Relaxed structures: NbSiC2

In NbSiC2, one C atom in 18 (site 5 of 6) was replaced by N or P. All runs used one cell of 36 atoms, in which the atoms and the lattice relaxed.

NbSiC2 (P3m1), relaxed in r2SCAN (VASP):
{"group": "P3m1", "cell": {"a": 3.206, "c": 16.457}, "sites": [["C", "1a", 0, 0, 0.3832], ["C", "1a", 0, 0, 0.8675], ["C", "1b", "1/3", "2/3", 0.2328], ["C", "1b", "1/3", "2/3", 0.5356], ["C", "1c", "2/3", "1/3", 0.0523], ["C", "1c", "2/3", "1/3", 0.686], ["Nb", "1a", 0, 0, 0.9954], ["Nb", "1c", "2/3", "1/3", 0.1763], ["Nb", "1c", "2/3", "1/3", 0.8184], ["Si", "1a", 0, 0, 0.4993], ["Si", "1b", "1/3", "2/3", 0.3474], ["Si", "1b", "1/3", "2/3", 0.652]]}

NbSiC2 (P3m1), relaxed in PBEsol (VASP):
{"group": "P3m1", "cell": {"a": 3.192, "c": 16.408}, "sites": [["C", "1a", 0, 0, 0.3831], ["C", "1a", 0, 0, 0.8675], ["C", "1b", "1/3", "2/3", 0.0521], ["C", "1b", "1/3", "2/3", 0.6867], ["C", "1c", "2/3", "1/3", 0.2322], ["C", "1c", "2/3", "1/3", 0.5359], ["Nb", "1a", 0, 0, 0.9947], ["Nb", "1b", "1/3", "2/3", 0.1757], ["Nb", "1b", "1/3", "2/3", 0.8185], ["Si", "1a", 0, 0, 0.4997], ["Si", "1c", "2/3", "1/3", 0.3474], ["Si", "1c", "2/3", "1/3", 0.6528]]}

N substituting for C (site 5 of 6) in NbSiC2 (P3m1), 1 in 18, relaxed in r2SCAN (VASP):
{"group": "P31m", "cell": {"a": 5.539, "c": 16.461}, "sites": [["C", "1a", 0, 0, 0.7671], ["C", "2b", "1/3", "2/3", 0.4641], ["C", "2b", "1/3", "2/3", 0.7663], ["C", "3c", 0, 0.3324, 0.3167], ["C", "3c", 0, 0.333, 0.9477], ["C", "3c", 0, 0.6657, 0.1321], ["C", "3c", 0, 0.6691, 0.6159], ["N", "1a", 0, 0, 0.4657], ["Nb", "3c", 0, 0.3318, 0.1809], ["Nb", "3c", 0, 0.3337, 0.8242], ["Nb", "3c", 0, 0.6662, 0.0047], ["Si", "1a", 0, 0, 0.3419], ["Si", "1a", 0, 0, 0.6544], ["Si", "2b", "1/3", "2/3", 0.3465], ["Si", "2b", "1/3", "2/3", 0.6534], ["Si", "3c", 0, 0.6654, 0.5017]]}

N substituting for C (site 5 of 6) in NbSiC2 (P3m1), 1 in 18, relaxed in PBEsol (VASP):
{"group": "P31m", "cell": {"a": 5.515, "c": 16.409}, "sites": [["C", "1a", 0, 0, 0.7679], ["C", "2b", "1/3", "2/3", 0.4637], ["C", "2b", "1/3", "2/3", 0.7669], ["C", "3c", 0, 0.3325, 0.3157], ["C", "3c", 0, 0.3333, 0.948], ["C", "3c", 0, 0.6651, 0.1324], ["C", "3c", 0, 0.6691, 0.6159], ["N", "1a", 0, 0, 0.4651], ["Nb", "3c", 0, 0.3313, 0.1809], ["Nb", "3c", 0, 0.3339, 0.8247], ["Nb", "3c", 0, 0.6665, 0.0055], ["Si", "1a", 0, 0, 0.3416], ["Si", "1a", 0, 0, 0.6546], ["Si", "2b", "1/3", "2/3", 0.3457], ["Si", "2b", "1/3", "2/3", 0.6533], ["Si", "3c", 0, 0.6656, 0.5012]]}

P substituting for C (site 5 of 6) in NbSiC2 (P3m1), 1 in 18, relaxed in r2SCAN (VASP):
{"group": "P31m", "cell": {"a": 5.613, "c": 16.578}, "sites": [["C", "1a", 0, 0, 0.7684], ["C", "2b", "1/3", "2/3", 0.4653], ["C", "2b", "1/3", "2/3", 0.7715], ["C", "3c", 0, 0.332, 0.9488], ["C", "3c", 0, 0.3413, 0.3109], ["C", "3c", 0, 0.6602, 0.6209], ["C", "3c", 0, 0.6647, 0.1298], ["Nb", "3c", 0, 0.3312, 0.1766], ["Nb", "3c", 0, 0.3317, 0.826], ["Nb", "3c", 0, 0.6653, 0.0035], ["P", "1a", 0, 0, 0.4606], ["Si", "1a", 0, 0, 0.3242], ["Si", "1a", 0, 0, 0.6557], ["Si", "2b", "1/3", "2/3", 0.3447], ["Si", "2b", "1/3", "2/3", 0.6597], ["Si", "3c", 0, 0.6283, 0.507]]}

P substituting for C (site 5 of 6) in NbSiC2 (P3m1), 1 in 18, relaxed in PBEsol (VASP):
{"group": "P31m", "cell": {"a": 5.59, "c": 16.517}, "sites": [["C", "1a", 0, 0, 0.7692], ["C", "2b", "1/3", "2/3", 0.4646], ["C", "2b", "1/3", "2/3", 0.7724], ["C", "3c", 0, 0.3319, 0.9491], ["C", "3c", 0, 0.3413, 0.3099], ["C", "3c", 0, 0.6605, 0.6212], ["C", "3c", 0, 0.6647, 0.13], ["Nb", "3c", 0, 0.3314, 0.1763], ["Nb", "3c", 0, 0.3316, 0.8265], ["Nb", "3c", 0, 0.6653, 0.0041], ["P", "1a", 0, 0, 0.4599], ["Si", "1a", 0, 0, 0.3228], ["Si", "1a", 0, 0, 0.6555], ["Si", "2b", "1/3", "2/3", 0.3441], ["Si", "2b", "1/3", "2/3", 0.6599], ["Si", "3c", 0, 0.6275, 0.5069]]}
